Relaxed structures: Ru4FeGa5

In Ru4FeGa5, every Ru atom was replaced by Ni or Os. Each began in the structure of Ru4FeGa5, and the atoms and the lattice relaxed within its symmetry.

Ru4FeGa5 (P4/mmm), spin-polarized, relaxed in r2SCAN (VASP) (doubtful: the result may have an error that comes from the set-up or the analysis):
{"group": "P4/mmm", "cell": {"a": 3.04, "c": 14.498}, "sites": [["Fe", "1a", 0, 0, 0], ["Ga", "1d", 0.5, 0.5, 0.5], ["Ga", "2h", 0.5, 0.5, 0.0968], ["Ga", "2h", 0.5, 0.5, 0.2962], ["Ru", "2g", 0, 0, 0.1897], ["Ru", "2g", 0, 0, 0.3972]]}

Ni4FeGa5 (P4/mmm), relaxed in PBEsol (VASP) (doubtful: the result may have an error that comes from the set-up or the analysis):
{"group": "P4/mmm", "cell": {"a": 2.88, "c": 14.214}, "sites": [["Fe", "1a", 0, 0, 0], ["Ga", "1d", 0.5, 0.5, 0.5], ["Ga", "2h", 0.5, 0.5, 0.0967], ["Ga", "2h", 0.5, 0.5, 0.2989], ["Ni", "2g", 0, 0, 0.1988], ["Ni", "2g", 0, 0, 0.3979]]}

Ni4FeGa5 (P4/mmm), held on the lattice of Ru4FeGa5, relaxed in r2SCAN (VASP) (doubtful: the result may have an error that comes from the set-up or the analysis):
{"group": "P4/mmm", "cell": {"a": 3.041, "c": 14.497}, "sites": [["Fe", "1a", 0, 0, 0], ["Ga", "1d", 0.5, 0.5, 0.5], ["Ga", "2h", 0.5, 0.5, 0.0955], ["Ga", "2h", 0.5, 0.5, 0.299], ["Ni", "2g", 0, 0, 0.1989], ["Ni", "2g", 0, 0, 0.397]]}

Ni4FeGa5 (P4/mmm), held on the lattice of Ru4FeGa5, relaxed in PBEsol (VASP) (doubtful: the result may have an error that comes from the set-up or the analysis):
{"group": "P4/mmm", "cell": {"a": 2.979, "c": 14.735}, "sites": [["Fe", "1a", 0, 0, 0], ["Ga", "1d", 0.5, 0.5, 0.5], ["Ga", "2h", 0.5, 0.5, 0.0953], ["Ga", "2h", 0.5, 0.5, 0.2981], ["Ni", "2g", 0, 0, 0.198], ["Ni", "2g", 0, 0, 0.3966]]}
